Relaxed structures from a DFT study of N on O's site in CeO2 (Fm-3m)

They can include metastable forms and reference structures, such as a clean host or a free molecule. Learned potentials proposed many of the starting structures, and made any amorphous part.

A periodic cell (Ce39NO77, charge +5), relaxed in r2SCAN:
117
Lattice="-8.1565 5.4377 8.1565 -8.1565 -8.1565 5.4377 8.1565 5.4377 8.1565" pbc="T T T"
O -1.347 -1.209 1.313
N 0.849 1.109 1.76
Ce -2.768 -0.036 2.809
O 1.182 1.322 2.973
O -4.073 -4.062 4.082
O -4.06 -1.358 4.085
O -1.348 -1.306 4.085
O -4.085 1.347 4.092
O -1.336 1.528 4.077
Ce -5.36 -5.384 5.347
Ce -5.45 -0.029 5.441
Ce -2.716 -2.726 5.452
Ce -0.084 -0.033 5.509
Ce -2.757 2.729 5.48
Ce 2.834 2.822 5.537
O 1.355 1.409 6.531
O -6.764 3.969 6.69
O -6.852 -4.208 6.829
O -4.096 -4.096 6.786
O -6.81 -1.44 6.798
O -4.089 -1.377 6.805
O -1.377 -1.357 6.805
O -6.791 1.29 6.781
O -4.08 1.352 6.796
O -1.373 1.352 6.812
O -4.064 4.089 6.785
O -1.327 4.101 6.824
O 4.118 4.127 6.826
O -8.544 -6.815 6.95
O 1.421 4.154 6.858
Ce -5.41 2.645 8.121
Ce 0.014 2.753 8.131
Ce -5.414 -2.704 8.154
Ce -8.162 0.002 8.153
Ce -2.723 -0.01 8.173
Ce -8.376 -4.896 8.379
O 1.363 1.367 9.421
O -4.072 -4.081 9.522
O -6.793 -1.366 9.524
O -4.078 -1.379 9.504
O -9.524 -1.227 9.521
O -4.058 1.324 9.501
O -1.32 1.341 9.521
O -6.79 1.373 9.507
O -9.496 1.475 9.518
O -3.966 3.992 9.48
O -6.725 4.082 9.454
O -1.307 4.074 9.502
O 1.382 4.093 9.523
O -6.81 -4.093 9.625
O -9.642 -3.821 9.643
O -1.353 -1.366 9.56
O 4.086 4.108 9.555
Ce -2.618 2.663 10.844
Ce 2.715 2.734 10.844
Ce -2.718 -2.698 10.852
Ce -5.444 0.025 10.851
Ce 0.02 -0.023 10.874
Ce -10.855 0.057 10.858
Ce -8.136 2.764 10.863
Ce -5.151 5.194 10.857
Ce 0.017 5.422 10.852
Ce -8.131 -2.58 10.995
O -12.206 -1.324 12.196
O -4.097 -1.322 12.218
O -1.335 1.324 12.229
O 1.384 1.333 12.198
O -9.502 1.414 12.227
O -4.074 1.359 12.209
O -6.798 1.463 12.22
O -3.977 4.007 12.232
O -1.304 4.055 12.227
O 1.379 4.052 12.236
O -6.744 4.245 12.243
O -1.413 6.77 12.209
O 1.349 6.772 12.211
O -1.372 -1.425 12.328
O -9.502 -1.309 12.253
O -6.794 -1.273 12.264
O -4.202 6.751 12.254
Ce -2.813 0.081 13.488
Ce -0.001 8.066 13.503
Ce -10.843 -2.704 13.562
Ce -5.403 -2.679 13.626
Ce -8.157 0.06 13.614
Ce -5.481 2.744 13.607
Ce 0.01 2.727 13.56
Ce -2.693 5.443 13.61
O -12.351 -1.411 14.92
O -9.534 -1.352 14.949
O -6.826 1.386 14.944
O -4.149 1.419 14.914
O -4.131 4.15 14.936
O -1.387 4.053 14.944
O -1.357 6.756 14.944
O -1.352 9.425 14.858
O -6.712 -1.334 14.956
O -3.817 -1.321 14.965
O -1.479 1.34 14.975
O -9.544 1.36 14.951
O -6.848 4.11 14.987
O -4.064 6.861 14.984
Ce 0.025 10.62 16.028
Ce -10.891 -0.008 16.3
Ce -5.428 0.028 16.316
Ce -8.164 2.701 16.336
Ce -2.838 2.843 16.295
Ce -5.461 5.476 16.297
Ce -2.711 8.161 16.339
O -9.53 1.335 17.631
O -6.799 1.348 17.631
O -4.107 4.117 17.64
O -4.108 1.374 17.651
O -6.796 4.083 17.729
O -4.075 6.822 17.673
Ce -5.409 2.719 19.004
O -6.766 4.016 20.508

A periodic cell (Ce20NO39, charge +5), relaxed in HSE06:
60
Lattice="-2.7188 5.4377 8.1565 8.1565 5.4377 2.7188 -8.1565 5.4377 -2.7188" pbc="T T T"
O -4.252 6.814 -1.391
Ce -2.641 2.793 -0.1
Ce -2.822 8.161 0.025
Ce -5.369 5.321 0.053
N -6.071 8.552 0.173
O -6.982 6.687 1.099
O -4.018 4.104 1.308
O -1.288 4.062 1.34
O 1.399 6.752 1.311
O 1.354 9.662 1.328
O -4.086 6.783 1.413
O -1.366 6.781 1.371
O -1.397 9.432 1.354
O -4.075 9.572 1.393
O 1.569 3.187 1.747
Ce -2.703 5.464 2.717
Ce 2.943 5.752 2.667
Ce 0.007 8.14 2.723
Ce -2.772 10.744 2.735
Ce -0.497 2.57 2.825
Ce -5.339 8.076 2.824
O 1.48 3.886 3.695
O -6.847 9.523 3.914
O 1.432 6.683 4.037
O 4.191 6.868 4.014
O 1.404 9.421 4.042
O -1.361 4.06 4.118
O 6.888 6.703 4.059
O -4.051 6.784 4.088
O -4.095 9.44 4.097
O -9.593 9.513 4.061
O -1.338 9.479 4.122
O -1.556 12.15 4.13
O -4.159 12.181 4.057
O -1.328 6.795 4.158
Ce 2.784 8.146 5.39
Ce -5.477 10.866 5.392
Ce -0.018 10.851 5.407
Ce -0.095 5.51 5.513
Ce -2.692 8.158 5.497
Ce -2.84 13.577 5.462
O 1.368 6.81 6.725
O -6.774 9.538 6.723
O 1.418 9.532 6.707
O 1.362 12.239 6.696
O -4.055 6.801 6.77
O 4.101 9.498 6.772
O -4.048 9.555 6.767
O -4.182 12.242 6.81
O -1.418 12.267 6.776
O -1.313 9.552 6.928
O -1.319 6.778 6.963
Ce 0.223 8.193 7.942
Ce 2.73 10.89 8.104
Ce -2.812 11 8.066
Ce -0.032 13.635 8.059
Ce -2.843 16.164 8.071
O 1.315 9.634 9.443
O 1.411 12.35 9.435
O 3.996 9.501 9.513

A periodic cell (Ce20NO39, charge +4, net moment 1 μB), relaxed in HSE06:
60
Lattice="-2.7188 5.4377 8.1565 8.1565 5.4377 2.7188 -8.1565 5.4377 -2.7188" pbc="T T T"
O -4.266 6.795 -1.4
Ce -2.649 2.758 -0.07
Ce -2.821 8.153 0.012
Ce -5.385 5.324 0.07
O -6.944 6.633 1.24
O -4.053 4.087 1.314
O 1.396 6.799 1.329
O -1.397 9.419 1.341
O 1.35 9.698 1.343
O -1.359 4.042 1.362
O -4.098 6.776 1.383
O -1.364 6.754 1.378
O -4.07 9.542 1.402
O 1.409 3.733 1.541
N 2.031 3.289 2.656
Ce -2.705 5.431 2.725
Ce 2.908 5.67 2.684
Ce 0.01 8.126 2.724
Ce -2.757 10.75 2.734
Ce -0.376 2.598 2.825
Ce -5.376 8.072 2.777
O 1.459 3.903 3.716
O -6.837 9.522 3.914
O 4.2 6.829 4.03
O 1.393 9.385 4.045
O -1.348 4.042 4.112
O 1.431 6.68 4.063
O 6.963 6.709 4.073
O -4.055 6.771 4.066
O -4.099 9.44 4.105
O -9.567 9.49 4.066
O -1.351 9.474 4.091
O -4.144 12.17 4.071
O -1.515 12.174 4.106
O -1.332 6.782 4.169
Ce 2.773 8.122 5.397
Ce -0.007 10.848 5.402
Ce -5.474 10.856 5.403
Ce -0.076 5.503 5.512
Ce -2.7 8.159 5.485
Ce -2.813 13.558 5.457
O 1.364 6.816 6.746
O -6.77 9.509 6.732
O 1.405 9.517 6.718
O 1.36 12.244 6.747
O -4.061 6.785 6.761
O -4.048 9.535 6.792
O 4.1 9.483 6.769
O -4.178 12.22 6.82
O -1.423 12.239 6.786
O -1.323 9.531 6.883
O -1.321 6.773 6.989
Ce 0.19 8.212 7.992
Ce 2.736 10.879 8.109
Ce -2.792 10.962 8.102
Ce -0.025 13.611 8.086
Ce -2.827 16.162 8.067
O 1.396 9.609 9.433
O 4.04 9.478 9.506
O 1.4 12.312 9.47

A periodic cell (Ce20NO39, charge +3, net moment 2 μB), relaxed in HSE06:
60
Lattice="-2.7188 5.4377 8.1565 8.1565 5.4377 2.7188 -8.1565 5.4377 -2.7188" pbc="T T T"
O -4.097 6.701 -1.35
N -6.807 6.783 -1.003
Ce -2.646 2.596 -0.037
Ce -5.141 5.103 0.01
Ce -0.014 5.467 0.015
Ce -2.756 8.129 0.027
O -6.824 6.776 0.247
O 1.436 9.51 1.338
O -4.005 3.958 1.389
O 4.063 4.022 1.384
O 1.306 4.066 1.369
O -1.428 4.204 1.365
O -4.196 6.734 1.417
O 1.335 6.798 1.383
O -1.419 6.873 1.42
O -4.077 9.49 1.383
O -1.342 9.554 1.357
Ce 2.702 5.424 2.715
Ce 0.014 8.171 2.739
Ce -2.679 10.909 2.706
Ce -0.296 3.06 2.756
Ce -2.797 5.566 2.784
Ce -5.367 8.286 2.808
O 4.109 6.729 4.026
O 1.286 4.031 4.137
O -1.471 4.222 4.119
O 1.373 6.793 4.093
O -4.084 6.866 4.127
O 6.844 6.862 4.076
O -9.531 9.479 4.068
O -6.781 9.559 4.129
O -4.06 9.557 4.088
O -1.347 9.569 4.077
O 1.42 9.567 4.111
O -4.033 12.255 4.071
O -1.283 12.338 4.123
O -1.344 6.875 4.181
Ce -5.397 10.883 5.45
Ce 0.017 5.484 5.514
Ce 2.733 8.13 5.454
Ce -2.703 8.168 5.488
Ce -0.09 10.807 5.486
Ce -2.749 13.584 5.462
O 1.334 12.255 6.507
O -4.067 6.725 6.798
O 1.396 6.83 6.802
O -6.688 9.377 6.795
O -4.017 9.477 6.812
O -1.326 9.512 6.791
O 1.329 9.517 6.838
O 4.018 9.554 6.809
O -4.099 12.218 6.819
O -1.386 12.203 6.835
O -1.329 6.778 6.994
Ce 0.083 8.212 8.135
Ce 2.712 10.852 8.131
Ce -0.02 13.555 8.107
Ce -2.776 16.2 8.098
O 1.34 12.156 9.395
O 4.06 9.478 9.528

A periodic cell (Ce20NO39, charge +2, net moment 1 μB), relaxed in HSE06:
60
Lattice="-2.7188 5.4377 8.1565 8.1565 5.4377 2.7188 -8.1565 5.4377 -2.7188" pbc="T T T"
N -6.795 6.803 -0.761
Ce -2.68 2.643 -0.033
Ce -5.23 5.204 -0.016
Ce -0.008 5.465 0.012
Ce -2.734 8.136 0.025
Ce -0.049 10.789 -0.015
O -6.805 6.788 0.573
O 1.333 4.095 1.347
O -1.414 4.172 1.344
O 1.404 9.497 1.328
O -4.032 3.993 1.378
O 4.077 4.038 1.391
O -4.129 6.767 1.408
O -1.386 6.85 1.418
O 1.348 6.803 1.379
O -4.07 9.505 1.378
O -1.348 9.54 1.366
Ce -0.208 2.955 2.715
Ce 2.701 5.435 2.714
Ce 0.015 8.16 2.742
Ce -2.697 10.906 2.712
Ce -2.77 5.517 2.763
Ce -5.368 8.262 2.772
O 4.084 6.754 4.03
O 1.321 4.067 4.129
O -1.441 4.177 4.094
O -4.083 6.847 4.117
O 1.363 6.793 4.085
O 6.806 6.834 4.063
O -9.522 9.489 4.059
O -6.784 9.544 4.113
O -4.07 9.541 4.079
O -1.362 9.546 4.076
O 1.382 9.531 4.12
O -4.057 12.25 4.07
O -1.334 12.292 4.119
O -1.349 6.847 4.199
Ce 2.721 8.139 5.443
Ce -5.406 10.88 5.442
Ce -2.736 13.592 5.45
Ce 0.016 5.462 5.495
Ce -2.716 8.161 5.486
Ce -0.084 10.803 5.467
O 1.346 12.246 6.512
O -4.072 6.749 6.795
O 1.377 6.82 6.794
O -6.716 9.412 6.783
O -4.034 9.492 6.799
O -1.334 9.507 6.782
O 1.328 9.514 6.848
O 4.031 9.544 6.808
O -6.784 12.176 6.787
O -4.081 12.229 6.816
O -1.372 12.207 6.829
O -1.344 6.781 7.052
Ce 2.719 10.859 8.132
Ce -0.015 13.564 8.11
Ce 0.069 8.203 8.172
O 1.347 12.178 9.396
O 4.074 9.499 9.535

A periodic cell (Ce20NO39, charge +1), relaxed in HSE06:
60
Lattice="-2.7188 5.4377 8.1565 8.1565 5.4377 2.7188 -8.1565 5.4377 -2.7188" pbc="T T T"
N -6.632 6.788 -1.357
O -5.446 7.323 -0.817
Ce -2.671 2.686 0.005
Ce -0.029 5.439 0.021
Ce -5.487 5.253 0.115
Ce -2.644 8.238 0.086
O 1.323 4.146 1.296
O -3.983 6.72 1.332
O -4.083 3.98 1.406
O -1.376 4.082 1.351
O -6.803 6.72 1.443
O -1.291 6.813 1.351
O 1.41 6.776 1.399
O 4.104 6.849 1.375
O 1.35 9.431 1.376
O -4.053 9.481 1.356
O -1.348 9.516 1.355
Ce 0.051 2.72 2.724
Ce -2.701 5.414 2.708
Ce 2.747 5.413 2.711
Ce -5.43 8.089 2.677
Ce 0.022 8.105 2.734
Ce -2.662 10.873 2.707
O -1.344 6.759 4.044
O -6.746 9.46 4.034
O -4.047 9.464 4.05
O 1.391 4.04 4.051
O -1.335 4.055 4.091
O 4.137 6.743 4.071
O -4.088 6.757 4.052
O 6.889 6.797 4.062
O 1.356 9.429 4.106
O -9.449 9.53 4.088
O -1.343 9.495 4.055
O -4.029 12.184 4.061
O -1.344 12.227 4.078
O 1.4 6.738 4.169
Ce -5.338 10.738 5.341
Ce 0.023 5.394 5.439
Ce -2.703 8.114 5.397
Ce -10.797 10.873 5.422
Ce -0.018 10.888 5.429
Ce -2.722 13.602 5.429
Ce 2.756 8.097 5.483
O -1.356 6.812 6.712
O -1.369 9.556 6.748
O -4.064 6.767 6.783
O -4.045 9.465 6.771
O 1.368 9.518 6.759
O 4.091 9.473 6.83
O -6.777 9.67 6.797
O -4.372 12.221 6.795
O 1.314 12.214 6.839
O -1.474 12.264 6.819
O 1.393 6.769 6.995
Ce -0.056 8.27 8.003
Ce 2.732 10.864 8.167
Ce 0.006 13.581 8.167
O 1.449 9.524 9.492
O 4.173 9.506 9.55

A periodic cell (Ce20NO39, net moment 1 μB), relaxed in HSE06:
60
Lattice="-2.7188 5.4377 8.1565 8.1565 5.4377 2.7188 -8.1565 5.4377 -2.7188" pbc="T T T"
N -6.794 6.8 -1.363
Ce -2.715 2.711 -0.01
Ce -5.4 5.401 -0.014
Ce -2.718 8.146 0.003
Ce -0.034 10.839 0.005
O -6.794 6.802 1.272
O -4.073 4.075 1.355
O -1.367 4.089 1.351
O 1.363 4.108 1.356
O 4.09 4.089 1.363
O -4.066 6.796 1.365
O -1.353 6.798 1.373
O 1.362 6.798 1.356
O -4.083 9.514 1.358
O -1.368 9.507 1.363
O 1.362 9.487 1.356
Ce -0.037 2.761 2.708
Ce -2.72 5.45 2.725
Ce 2.714 5.445 2.719
Ce -5.44 8.161 2.699
Ce 0.006 8.153 2.727
Ce -2.723 10.877 2.718
O -1.364 4.09 4.075
O 1.354 4.095 4.087
O -4.075 6.804 4.074
O -1.358 6.801 4.114
O 1.357 6.801 4.077
O 4.068 6.798 4.071
O 6.766 6.798 4.073
O -9.513 9.51 4.068
O -6.794 9.522 4.075
O -4.075 9.516 4.076
O -1.358 9.521 4.074
O 1.362 9.509 4.083
O -4.076 12.236 4.075
O -1.367 12.24 4.078
Ce 2.721 8.156 5.435
Ce -5.427 10.877 5.432
Ce 0.002 10.882 5.411
Ce -2.714 13.593 5.434
Ce 0.004 5.445 5.458
Ce -2.711 8.159 5.453
O -4.086 6.796 6.786
O 1.373 6.802 6.79
O -6.783 9.508 6.786
O -4.067 9.514 6.792
O -1.347 9.533 6.781
O 1.372 9.529 6.793
O 4.082 9.521 6.794
O -6.76 12.235 6.795
O -4.061 12.235 6.799
O -1.35 12.239 6.793
O 1.364 12.24 6.756
O -1.358 6.803 6.878
Ce 2.726 10.888 8.144
Ce 0 13.592 8.143
Ce 0.044 8.2 8.159
Ce -2.708 10.882 8.15
O 4.078 9.509 9.512
O 1.358 12.237 9.496

A periodic cell (Ce20NO39, charge -1), relaxed in HSE06:
60
Lattice="-2.7188 5.4377 8.1565 8.1565 5.4377 2.7188 -8.1565 5.4377 -2.7188" pbc="T T T"
N -6.797 6.8 -1.363
Ce 0.029 0.034 0.024
Ce -2.729 2.732 -0.003
Ce -5.467 5.472 -0.03
Ce -2.709 8.169 -0.003
O -1.368 4.088 1.335
O -1.357 6.8 1.346
O -4.084 4.083 1.361
O 1.359 4.116 1.356
O 4.085 4.087 1.377
O -6.796 6.797 1.4
O -4.069 6.821 1.36
O 1.359 6.8 1.356
O 4.076 6.799 1.366
O -4.073 9.529 1.363
O -1.363 9.518 1.374
O 1.359 9.485 1.356
Ce 0.027 2.69 2.686
Ce -2.72 5.435 2.705
Ce 2.717 5.442 2.719
Ce -5.435 8.156 2.717
Ce -0.003 8.159 2.713
Ce -2.72 10.882 2.718
O -1.364 4.079 4.07
O 1.377 4.082 4.077
O -4.079 6.794 4.074
O -1.366 6.794 4.055
O 1.35 6.8 4.072
O 4.058 6.807 4.081
O 6.753 6.803 4.076
O -9.495 9.512 4.068
O -6.791 9.51 4.069
O -4.078 9.519 4.076
O -1.366 9.509 4.08
O 1.338 9.512 4.083
O -4.079 12.244 4.075
O -1.364 12.216 4.085
Ce 0 5.431 5.424
Ce -2.721 8.156 5.434
Ce 2.708 8.165 5.436
Ce -5.437 10.882 5.432
Ce 0 10.868 5.445
Ce -2.708 13.602 5.433
O -1.361 6.797 6.75
O -4.088 6.821 6.79
O 1.362 6.779 6.784
O -6.794 9.517 6.776
O -4.084 9.528 6.787
O -1.377 9.521 6.791
O 1.364 9.517 6.799
O 4.078 9.519 6.794
O -6.753 12.24 6.792
O -4.059 12.244 6.788
O -1.35 12.238 6.796
O 1.365 12.232 6.814
Ce -0.027 8.128 8.182
Ce -2.717 10.879 8.15
Ce 2.72 10.873 8.164
Ce 0.003 13.596 8.155
O 4.083 9.521 9.508

A periodic cell (Ce20NO39, charge +3), relaxed in HSE06:
60
Lattice="-2.7188 5.4377 8.1565 8.1565 5.4377 2.7188 -8.1565 5.4377 -2.7188" pbc="T T T"
O -4.269 6.779 -1.39
Ce -2.67 2.724 -0.063
Ce -2.796 8.136 0.01
Ce -5.376 5.319 0.086
O -4.078 4.057 1.322
O -6.88 6.634 1.313
O 1.379 6.867 1.329
O -1.391 9.422 1.334
O -1.411 4.047 1.361
O -1.352 6.746 1.389
O -4.081 6.765 1.371
O -4.056 9.506 1.404
O 1.356 9.738 1.351
O 1.35 3.976 1.476
N 1.942 3.335 2.597
Ce -2.711 5.414 2.729
Ce 2.865 5.554 2.685
Ce 0.013 8.134 2.73
Ce -2.737 10.773 2.729
Ce -0.274 2.647 2.801
Ce -5.389 8.071 2.752
O 1.402 3.974 3.759
O -6.818 9.526 3.92
O -4.068 6.772 4.045
O 4.197 6.795 4.043
O -1.367 4.061 4.108
O 1.41 6.707 4.073
O 6.993 6.716 4.051
O -4.091 9.445 4.105
O 1.381 9.391 4.052
O -9.547 9.478 4.061
O -1.357 9.483 4.084
O -4.125 12.164 4.071
O -1.467 12.186 4.09
O -1.338 6.787 4.179
Ce 2.755 8.103 5.402
Ce -5.463 10.841 5.403
Ce -0.008 10.855 5.408
Ce -2.783 13.543 5.435
Ce -0.057 5.491 5.495
Ce -2.715 8.158 5.477
O -4.071 6.773 6.749
O -6.766 9.489 6.737
O 1.386 9.512 6.733
O 1.365 6.814 6.767
O -4.045 9.517 6.797
O 4.093 9.475 6.768
O -4.176 12.199 6.821
O -1.42 12.222 6.794
O 1.354 12.248 6.768
O -1.331 9.514 6.852
O -1.321 6.765 7.002
Ce 0.171 8.217 8.017
Ce -2.788 10.937 8.125
Ce 2.737 10.88 8.107
Ce -0.008 13.604 8.101
Ce -2.823 16.157 8.054
O 1.436 9.563 9.421
O 4.065 9.463 9.491
O 1.385 12.268 9.476

A periodic cell (Ce20NO39, charge +5), relaxed in DD-RSH-CAM:
60
Lattice="-2.7188 5.4377 8.1565 8.1565 5.4377 2.7188 -8.1565 5.4377 -2.7188" pbc="T T T"
O -4.229 6.802 -1.393
Ce -2.636 2.803 -0.1
Ce -2.845 8.165 0.031
Ce -5.373 5.311 0.067
O -6.994 6.642 1.136
O -4.025 4.121 1.313
O 1.397 6.772 1.321
O 1.355 9.681 1.332
O -1.3 4.053 1.35
O -4.095 6.8 1.42
O -1.378 6.773 1.361
O -1.397 9.427 1.351
O -4.077 9.577 1.401
O 1.53 3.087 1.679
Ce -2.7 5.474 2.716
Ce 2.949 5.771 2.684
Ce -0.001 8.14 2.726
Ce -2.768 10.743 2.743
Ce -0.502 2.566 2.837
N 2.122 3.089 2.776
Ce -5.333 8.086 2.855
O 1.541 3.824 3.593
O -6.849 9.535 3.905
O 4.188 6.885 4.02
O 1.404 9.382 4.043
O -1.34 4.074 4.12
O 1.423 6.643 4.052
O 6.883 6.696 4.075
O -4.056 6.785 4.095
O -1.336 6.817 4.145
O -4.091 9.44 4.109
O -9.602 9.505 4.068
O -1.343 9.498 4.115
O -4.155 12.178 4.059
O -1.558 12.169 4.142
Ce 2.795 8.146 5.398
Ce -5.481 10.875 5.401
Ce -0.01 10.859 5.401
Ce -0.108 5.526 5.525
Ce -2.688 8.169 5.506
Ce -2.839 13.587 5.462
O 1.376 6.825 6.731
O -6.771 9.528 6.73
O 1.428 9.545 6.709
O 1.367 12.252 6.719
O -4.055 6.815 6.78
O 4.108 9.497 6.776
O -4.052 9.572 6.773
O -4.168 12.255 6.807
O -1.413 12.265 6.784
O -1.312 6.776 6.939
O -1.319 9.537 6.925
Ce 0.238 8.201 7.927
Ce 2.726 10.9 8.112
Ce -2.822 11.017 8.055
Ce -0.031 13.635 8.062
Ce -2.858 16.155 8.074
O 1.416 12.343 9.448
O 3.986 9.518 9.516
O 1.288 9.628 9.453

A periodic cell (Ce20NO39, charge +4, net moment 1 μB), relaxed in DD-RSH-CAM:
60
Lattice="-2.7188 5.4377 8.1565 8.1565 5.4377 2.7188 -8.1565 5.4377 -2.7188" pbc="T T T"
O -4.257 6.781 -1.399
Ce -2.651 2.765 -0.082
Ce -2.83 8.153 0.018
Ce -5.381 5.316 0.082
O -6.949 6.616 1.233
O -4.059 4.097 1.319
O 1.395 6.808 1.331
O -1.397 9.415 1.343
O 1.35 9.705 1.344
O -1.365 4.036 1.363
O -1.365 6.747 1.375
O -4.094 6.791 1.386
O -4.066 9.552 1.399
O 1.422 3.698 1.542
N 2.054 3.27 2.648
Ce -2.706 5.444 2.72
Ce 2.911 5.677 2.696
Ce 0.006 8.129 2.728
Ce -2.754 10.751 2.738
Ce -0.384 2.605 2.829
Ce -5.369 8.077 2.791
O 1.477 3.873 3.703
O -6.83 9.532 3.916
O 4.192 6.839 4.031
O 1.388 9.372 4.05
O -1.353 4.055 4.108
O 1.428 6.668 4.068
O 6.957 6.704 4.075
O -4.058 6.777 4.061
O -4.095 9.44 4.102
O -9.564 9.481 4.064
O -1.352 9.495 4.093
O -4.14 12.168 4.068
O -1.513 12.188 4.109
O -1.334 6.8 4.158
Ce 2.772 8.123 5.402
Ce -5.478 10.852 5.403
Ce -0.009 10.851 5.4
Ce -0.086 5.512 5.526
Ce -2.703 8.166 5.485
Ce -2.813 13.558 5.454
O -6.77 9.495 6.736
O 1.398 9.525 6.721
O -4.065 6.796 6.761
O 1.368 6.822 6.75
O -4.052 9.546 6.787
O 4.096 9.484 6.776
O -4.172 12.222 6.816
O -1.42 12.229 6.787
O 1.361 12.252 6.752
O -1.336 9.512 6.883
O -1.315 6.757 6.967
Ce 0.2 8.217 7.985
Ce 2.737 10.886 8.11
Ce -2.806 10.974 8.088
Ce -0.02 13.609 8.083
Ce -2.838 16.148 8.066
O 1.405 9.593 9.43
O 4.044 9.488 9.507
O 1.397 12.297 9.473

A periodic cell (Ce20NO39, charge +3, net moment 2 μB), relaxed in DD-RSH-CAM:
60
Lattice="-2.7188 5.4377 8.1565 8.1565 5.4377 2.7188 -8.1565 5.4377 -2.7188" pbc="T T T"
O -4.095 6.712 -1.345
N -6.809 6.78 -1.068
Ce -2.65 2.603 -0.033
Ce -5.15 5.111 0.02
Ce -0.019 5.469 0.024
Ce -2.764 8.133 0.031
O -6.825 6.774 0.176
O 1.437 9.505 1.34
O -4.009 3.97 1.39
O 4.063 4.03 1.381
O 1.308 4.064 1.368
O -1.423 4.189 1.371
O -4.201 6.737 1.421
O 1.331 6.794 1.391
O -1.422 6.864 1.417
O -4.07 9.496 1.386
O -1.34 9.549 1.354
Ce 2.703 5.427 2.713
Ce 0.01 8.168 2.741
Ce -2.672 10.905 2.702
Ce -0.286 3.054 2.762
Ce -2.792 5.559 2.788
Ce -5.362 8.294 2.826
O 4.105 6.739 4.029
O 1.292 4.025 4.14
O -1.463 4.207 4.117
O 1.373 6.794 4.097
O -4.079 6.856 4.135
O 6.837 6.857 4.082
O -9.538 9.484 4.069
O -4.063 9.544 4.094
O -6.786 9.558 4.138
O -1.354 9.562 4.081
O 1.417 9.576 4.117
O -4.03 12.245 4.074
O -1.273 12.331 4.129
O -1.347 6.863 4.169
Ce 0.018 5.486 5.513
Ce 2.741 8.126 5.454
Ce -2.699 8.164 5.489
Ce -0.094 10.807 5.498
Ce -5.396 10.885 5.459
Ce -2.75 13.579 5.461
O 1.341 12.253 6.513
O -4.071 6.732 6.801
O 1.398 6.828 6.806
O -6.692 9.397 6.805
O -4.017 9.482 6.816
O -1.321 9.521 6.791
O 1.33 9.51 6.843
O 4.023 9.546 6.81
O -4.096 12.226 6.819
O -1.387 12.209 6.843
O -1.333 6.783 6.969
Ce 0.089 8.215 8.127
Ce 2.71 10.853 8.132
Ce -0.025 13.559 8.116
Ce -2.782 16.19 8.081
O 1.342 12.168 9.403
O 4.053 9.487 9.525

A periodic cell (Ce20NO39, charge +2, net moment 1 μB), relaxed in DD-RSH-CAM:
60
Lattice="-2.7188 5.4377 8.1565 8.1565 5.4377 2.7188 -8.1565 5.4377 -2.7188" pbc="T T T"
N -6.795 6.803 -0.788
Ce -2.68 2.647 -0.031
Ce -5.236 5.211 -0.017
Ce -0.012 5.47 0.016
Ce -2.74 8.137 0.029
O -6.805 6.788 0.551
O 1.334 4.098 1.344
O -1.411 4.161 1.347
O 1.405 9.49 1.329
O -4.033 4.001 1.379
O 4.081 4.046 1.395
O -4.131 6.771 1.41
O -1.387 6.841 1.419
O 1.346 6.801 1.382
O -4.067 9.511 1.38
O -1.348 9.534 1.364
Ce -0.201 2.948 2.71
Ce 2.701 5.439 2.713
Ce 0.013 8.155 2.742
Ce -2.69 10.905 2.707
Ce -2.771 5.511 2.766
Ce -5.361 8.269 2.787
O 4.082 6.762 4.03
O 1.32 4.067 4.13
O -1.437 4.168 4.089
O -4.08 6.836 4.122
O 1.364 6.794 4.084
O 6.8 6.828 4.065
O -9.525 9.493 4.056
O -6.784 9.542 4.122
O -4.074 9.527 4.079
O -1.369 9.538 4.073
O 1.382 9.533 4.123
O -4.055 12.238 4.071
O -1.329 12.287 4.122
O -1.35 6.839 4.197
Ce 2.726 8.135 5.44
Ce -5.408 10.884 5.449
Ce -2.732 13.59 5.444
Ce 0.019 5.459 5.494
Ce -2.719 8.156 5.486
Ce -0.096 10.795 5.475
O 1.348 12.239 6.511
O -4.074 6.756 6.795
O 1.378 6.817 6.792
O -6.721 9.425 6.794
O -4.036 9.501 6.8
O -1.332 9.515 6.776
O 4.033 9.533 6.809
O -6.78 12.183 6.789
O -4.079 12.239 6.815
O -1.373 12.212 6.834
O 1.327 9.505 6.857
O -1.346 6.789 7.045
Ce 2.723 10.86 8.135
Ce -0.02 13.569 8.113
Ce -2.773 16.221 8.129
Ce 0.079 8.21 8.166
O 1.346 12.187 9.396
O 4.076 9.512 9.538

A periodic cell (Ce20NO39, charge +1), relaxed in DD-RSH-CAM:
60
Lattice="-2.7188 5.4377 8.1565 8.1565 5.4377 2.7188 -8.1565 5.4377 -2.7188" pbc="T T T"
N -6.664 6.773 -1.369
O -5.456 7.306 -0.836
Ce -2.67 2.684 0.008
Ce -0.02 5.43 0.028
Ce -5.489 5.258 0.105
Ce -2.63 8.243 0.092
O 1.321 4.138 1.298
O -3.975 6.719 1.323
O -1.282 6.811 1.349
O -4.09 3.977 1.403
O -1.377 4.083 1.367
O -6.797 6.74 1.445
O 1.417 6.766 1.404
O 4.111 6.852 1.375
O 1.349 9.417 1.38
O -4.054 9.475 1.368
O -1.348 9.515 1.355
Ce 0.052 2.719 2.718
Ce -2.706 5.416 2.709
Ce 2.752 5.408 2.712
Ce -5.429 8.096 2.673
Ce 0.026 8.102 2.74
Ce -2.662 10.882 2.709
O 1.383 4.048 4.039
O -4.089 6.781 4.045
O -1.35 6.752 4.035
O -6.746 9.452 4.023
O -1.338 4.049 4.116
O 4.13 6.738 4.069
O 6.867 6.799 4.058
O -9.449 9.533 4.103
O -4.046 9.491 4.061
O -1.345 9.487 4.059
O 1.354 9.452 4.103
O -4.021 12.205 4.059
O -1.333 12.221 4.072
O 1.393 6.75 4.168
Ce -5.333 10.743 5.341
Ce 0.02 5.391 5.439
Ce -2.705 8.112 5.396
Ce -10.795 10.874 5.421
Ce -0.015 10.885 5.427
Ce -2.715 13.607 5.43
Ce 2.755 8.102 5.482
O -1.352 6.811 6.701
O -4.059 6.763 6.784
O -4.04 9.466 6.782
O -1.362 9.544 6.753
O 1.37 9.507 6.759
O 4.088 9.491 6.828
O -6.783 9.674 6.787
O -4.381 12.221 6.793
O 1.314 12.201 6.84
O -1.471 12.259 6.819
O 1.392 6.765 7.001
Ce -0.056 8.26 8.007
Ce 2.733 10.872 8.165
Ce 0.003 13.573 8.167
O 1.454 9.525 9.497
O 4.18 9.504 9.548
